Relaxed structures: Ga2AlSb3

One point defect at a time was put into Ga2AlSb3: Al vacancy; Ga vacancy (site 2 of 2); Sb vacancy (next to 3 Al and 1 Ga). The perfect cell has 36 atoms. Its lattice was held, and the atoms relaxed.

Ga2AlSb3 (P63mc), relaxed in r2SCAN+D3(BJ)-ATM:
{"group": "P6_3mc", "cell": {"a": 4.314, "c": 21.357}, "sites": [["Al", "2b", "1/3", "2/3", 0.1667], ["Ga", "2b", "1/3", "2/3", 0.4993], ["Ga", "2b", "1/3", "2/3", 0.8334], ["Sb", "2b", "1/3", "2/3", 0.0415], ["Sb", "2b", "1/3", "2/3", 0.3751], ["Sb", "2b", "1/3", "2/3", 0.7091]]}

A neutral Al vacancy in Ga2AlSb3 (P63mc), 36-atom cell, relaxed in r2SCAN:
{"group": "P31m", "cell": {"a": 7.504, "c": 21.442}, "sites": [["Al", "2b", "1/3", "2/3", 0.3296], ["Al", "3c", 0, 0.3344, 0.8335], ["Ga", "1a", 0, 0, 0.0012], ["Ga", "1a", 0, 0, 0.6664], ["Ga", "2b", "1/3", "2/3", 0.0037], ["Ga", "2b", "1/3", "2/3", 0.6645], ["Ga", "3c", 0, 0.3239, 0.4967], ["Ga", "3c", 0, 0.3305, 0.1721], ["Sb", "1a", 0, 0, 0.1252], ["Sb", "1a", 0, 0, 0.4453], ["Sb", "1a", 0, 0, 0.7914], ["Sb", "2b", "1/3", "2/3", 0.1288], ["Sb", "2b", "1/3", "2/3", 0.4565], ["Sb", "2b", "1/3", "2/3", 0.7899], ["Sb", "3c", 0, 0.2986, 0.2957], ["Sb", "3c", 0, 0.3314, 0.6225], ["Sb", "3c", 0, 0.3348, 0.9596]]}

A neutral Al vacancy in Ga2AlSb3 (P63mc), 36-atom cell, relaxed in PBEsol:
{"group": "P31m", "cell": {"a": 7.477, "c": 21.353}, "sites": [["Al", "2b", "1/3", "2/3", 0.3285], ["Al", "3c", 0, 0.3353, 0.8337], ["Ga", "1a", 0, 0, 0.001], ["Ga", "1a", 0, 0, 0.6666], ["Ga", "2b", "1/3", "2/3", 0.0051], ["Ga", "2b", "1/3", "2/3", 0.6634], ["Ga", "3c", 0, 0.3214, 0.4954], ["Ga", "3c", 0, 0.3289, 0.1737], ["Sb", "1a", 0, 0, 0.1253], ["Sb", "1a", 0, 0, 0.4402], ["Sb", "1a", 0, 0, 0.7918], ["Sb", "2b", "1/3", "2/3", 0.1306], ["Sb", "2b", "1/3", "2/3", 0.4556], ["Sb", "2b", "1/3", "2/3", 0.7892], ["Sb", "3c", 0, 0.2885, 0.2977], ["Sb", "3c", 0, 0.3304, 0.6214], ["Sb", "3c", 0, 0.3357, 0.9603]]}

A neutral Al vacancy in Ga2AlSb3 (P63mc), 36-atom cell, relaxed in r2SCAN+D3(BJ)-ATM:
{"group": "P31m", "cell": {"a": 7.472, "c": 21.357}, "sites": [["Al", "2b", "1/3", "2/3", 0.3294], ["Al", "3c", 0, 0.3347, 0.8335], ["Ga", "1a", 0, 0, 0.0011], ["Ga", "1a", 0, 0, 0.6665], ["Ga", "2b", "1/3", "2/3", 0.0041], ["Ga", "2b", "1/3", "2/3", 0.6643], ["Ga", "3c", 0, 0.3235, 0.4965], ["Ga", "3c", 0, 0.33, 0.1725], ["Sb", "1a", 0, 0, 0.1251], ["Sb", "1a", 0, 0, 0.4443], ["Sb", "1a", 0, 0, 0.7915], ["Sb", "2b", "1/3", "2/3", 0.1292], ["Sb", "2b", "1/3", "2/3", 0.4563], ["Sb", "2b", "1/3", "2/3", 0.7897], ["Sb", "3c", 0, 0.2961, 0.2962], ["Sb", "3c", 0, 0.3312, 0.6223], ["Sb", "3c", 0, 0.3351, 0.9597]]}

A neutral Ga vacancy (site 2 of 2) in Ga2AlSb3 (P63mc), 36-atom cell, relaxed in r2SCAN:
{"group": "P31m", "cell": {"a": 7.504, "c": 21.442}, "sites": [["Al", "1a", 0, 0, 0.333], ["Al", "2b", "1/3", "2/3", 0.331], ["Al", "3c", 0, 0.3304, 0.8381], ["Ga", "1a", 0, 0, 0.6673], ["Ga", "2b", "1/3", "2/3", 0.6698], ["Ga", "2b", "1/3", "2/3", 0.9969], ["Ga", "3c", 0, 0.3238, 0.1631], ["Ga", "3c", 0, 0.3346, 0.501], ["Sb", "1a", 0, 0, 0.1115], ["Sb", "1a", 0, 0, 0.4591], ["Sb", "1a", 0, 0, 0.7911], ["Sb", "2b", "1/3", "2/3", 0.1229], ["Sb", "2b", "1/3", "2/3", 0.4575], ["Sb", "2b", "1/3", "2/3", 0.7947], ["Sb", "3c", 0, 0.3002, 0.9633], ["Sb", "3c", 0, 0.3315, 0.2889], ["Sb", "3c", 0, 0.3347, 0.6259]]}

A neutral Ga vacancy (site 2 of 2) in Ga2AlSb3 (P63mc), 36-atom cell, relaxed in PBEsol:
{"group": "P31m", "cell": {"a": 7.477, "c": 21.353}, "sites": [["Al", "1a", 0, 0, 0.3332], ["Al", "2b", "1/3", "2/3", 0.3301], ["Al", "3c", 0, 0.3287, 0.8397], ["Ga", "1a", 0, 0, 0.667], ["Ga", "2b", "1/3", "2/3", 0.6711], ["Ga", "2b", "1/3", "2/3", 0.996], ["Ga", "3c", 0, 0.3213, 0.1618], ["Ga", "3c", 0, 0.3353, 0.5011], ["Sb", "1a", 0, 0, 0.1065], ["Sb", "1a", 0, 0, 0.4596], ["Sb", "1a", 0, 0, 0.791], ["Sb", "2b", "1/3", "2/3", 0.1221], ["Sb", "2b", "1/3", "2/3", 0.4571], ["Sb", "2b", "1/3", "2/3", 0.7963], ["Sb", "3c", 0, 0.2903, 0.9654], ["Sb", "3c", 0, 0.3306, 0.2878], ["Sb", "3c", 0, 0.3356, 0.6264]]}

A neutral Ga vacancy (site 2 of 2) in Ga2AlSb3 (P63mc), 36-atom cell, relaxed in r2SCAN+D3(BJ)-ATM:
{"group": "P31m", "cell": {"a": 7.472, "c": 21.357}, "sites": [["Al", "1a", 0, 0, 0.333], ["Al", "2b", "1/3", "2/3", 0.3309], ["Al", "3c", 0, 0.3299, 0.8384], ["Ga", "1a", 0, 0, 0.6672], ["Ga", "2b", "1/3", "2/3", 0.6701], ["Ga", "2b", "1/3", "2/3", 0.9967], ["Ga", "3c", 0, 0.3236, 0.1629], ["Ga", "3c", 0, 0.3347, 0.5011], ["Sb", "1a", 0, 0, 0.1107], ["Sb", "1a", 0, 0, 0.4591], ["Sb", "1a", 0, 0, 0.7909], ["Sb", "2b", "1/3", "2/3", 0.1226], ["Sb", "2b", "1/3", "2/3", 0.4574], ["Sb", "2b", "1/3", "2/3", 0.795], ["Sb", "3c", 0, 0.2976, 0.9638], ["Sb", "3c", 0, 0.3314, 0.2887], ["Sb", "3c", 0, 0.335, 0.626]]}

A neutral Sb vacancy (next to 3 Al and 1 Ga) in Ga2AlSb3 (P63mc), 36-atom cell, spin-polarized, relaxed in r2SCAN:
{"group": "P31m", "cell": {"a": 7.504, "c": 21.442}, "sites": [["Al", "1a", 0, 0, 0.8325], ["Al", "2b", "1/3", "2/3", 0.8353], ["Al", "3c", 0, 0.7004, 0.3275], ["Ga", "1a", 0, 0, 0.1865], ["Ga", "1a", 0, 0, 0.5023], ["Ga", "2b", "1/3", "2/3", 0.1663], ["Ga", "2b", "1/3", "2/3", 0.495], ["Ga", "3c", 0, 0.6637, 0.6656], ["Ga", "3c", 0, 0.6706, 0.0037], ["Sb", "1a", 0, 0, 0.626], ["Sb", "1a", 0, 0, 0.9584], ["Sb", "2b", "1/3", "2/3", 0.2904], ["Sb", "2b", "1/3", "2/3", 0.6212], ["Sb", "2b", "1/3", "2/3", 0.9618], ["Sb", "3c", 0, 0.6645, 0.791], ["Sb", "3c", 0, 0.6741, 0.4539], ["Sb", "3c", 0, 0.6749, 0.1293]]}

A neutral Sb vacancy (next to 3 Al and 1 Ga) in Ga2AlSb3 (P63mc), 36-atom cell, spin-polarized, relaxed in PBEsol (doubtful):
{"group": "P31m", "cell": {"a": 7.477, "c": 21.353}, "sites": [["Al", "1a", 0, 0, 0.8306], ["Al", "2b", "1/3", "2/3", 0.8385], ["Al", "3c", 0, 0.7105, 0.318], ["Ga", "1a", 0, 0, 0.2189], ["Ga", "1a", 0, 0, 0.501], ["Ga", "2b", "1/3", "2/3", 0.1667], ["Ga", "2b", "1/3", "2/3", 0.4876], ["Ga", "3c", 0, 0.6605, 0.6636], ["Ga", "3c", 0, 0.6778, 0.0088], ["Sb", "1a", 0, 0, 0.6255], ["Sb", "1a", 0, 0, 0.9575], ["Sb", "2b", "1/3", "2/3", 0.2899], ["Sb", "2b", "1/3", "2/3", 0.6164], ["Sb", "2b", "1/3", "2/3", 0.9674], ["Sb", "3c", 0, 0.6614, 0.7908], ["Sb", "3c", 0, 0.6804, 0.4469], ["Sb", "3c", 0, 0.6913, 0.136]]}

A neutral Sb vacancy (next to 3 Al and 1 Ga) in Ga2AlSb3 (P63mc), 36-atom cell, spin-polarized, relaxed in r2SCAN+D3(BJ)-ATM:
{"group": "P31m", "cell": {"a": 7.472, "c": 21.357}, "sites": [["Al", "1a", 0, 0, 0.8321], ["Al", "2b", "1/3", "2/3", 0.8358], ["Al", "3c", 0, 0.704, 0.3262], ["Ga", "1a", 0, 0, 0.1906], ["Ga", "1a", 0, 0, 0.5024], ["Ga", "2b", "1/3", "2/3", 0.1664], ["Ga", "2b", "1/3", "2/3", 0.4939], ["Ga", "3c", 0, 0.6631, 0.6653], ["Ga", "3c", 0, 0.6718, 0.0044], ["Sb", "1a", 0, 0, 0.6261], ["Sb", "1a", 0, 0, 0.9581], ["Sb", "2b", "1/3", "2/3", 0.2904], ["Sb", "2b", "1/3", "2/3", 0.6204], ["Sb", "2b", "1/3", "2/3", 0.9626], ["Sb", "3c", 0, 0.664, 0.7909], ["Sb", "3c", 0, 0.6752, 0.4529], ["Sb", "3c", 0, 0.6772, 0.1302]]}
